WTi3P4 (P-6m2)

This crystal was modelled from WMo3N4 (P-6m2; itself made from MoN by substitution) by replacing N by P, then replacing Mo by Ti.

Method
Structure relaxed by PBEsol in the program VASP. Relaxed separately: the machine-learned potential SevenNet-l3i5.

Computing times, on virtual CPUs of a shared server
Method | k-points | One run
PBEsol (VASP) | 14×14×3 | 2.2 min on 1 CPU
SCAN (VASP) | 14×14×3 | 5 min on 2 CPUs
SevenNet-l3i5 | n/a | under 1 s on 1 CPU
One run is the wall time to compute the 8-atom cell from scratch, at fixed geometry with those k-points, plus any analysis of its bands, orbitals and charges, which differs between methods.

The density of states is a broadened average over interpolated bands, and can be 20% or more from the value at the Fermi level itself. The formation energy's elemental references include orthorhombic P.

Properties
Formation energy (eV/atom): PBEsol gives −1.016, SevenNet-l3i5 gives −1.041
Volume per atom (Å³): PBEsol gives 14.75, SevenNet-l3i5 gives 15.30
Bulk modulus (GPa): SevenNet-l3i5 gives 135
Density of states at E_F (states/eV per atom): PBEsol gives 0.73

It has no band gap in PBEsol, and the states at the Fermi level are mainly Ti d.

Stability
At 0 K, SevenNet-l3i5 finds no imaginary vibration in a supercell of 32 atoms.

Structure
data_WTi3P4
_symmetry_space_group_name_H-M 'P-6m2'
_symmetry_Int_Tables_number 187
_cell_length_a 3.246
_cell_length_b 3.246
_cell_length_c 12.93
_cell_angle_alpha 90
_cell_angle_beta 90
_cell_angle_gamma 120
loop_
_atom_site_label
_atom_site_fract_x
_atom_site_fract_y
_atom_site_fract_z
P1 0.3333 0.6667 0.1221
P2 0.6667 0.3333 0.3734
Ti1 0 0 0.5
Ti2 0 0 0.2502
W1 0 0 0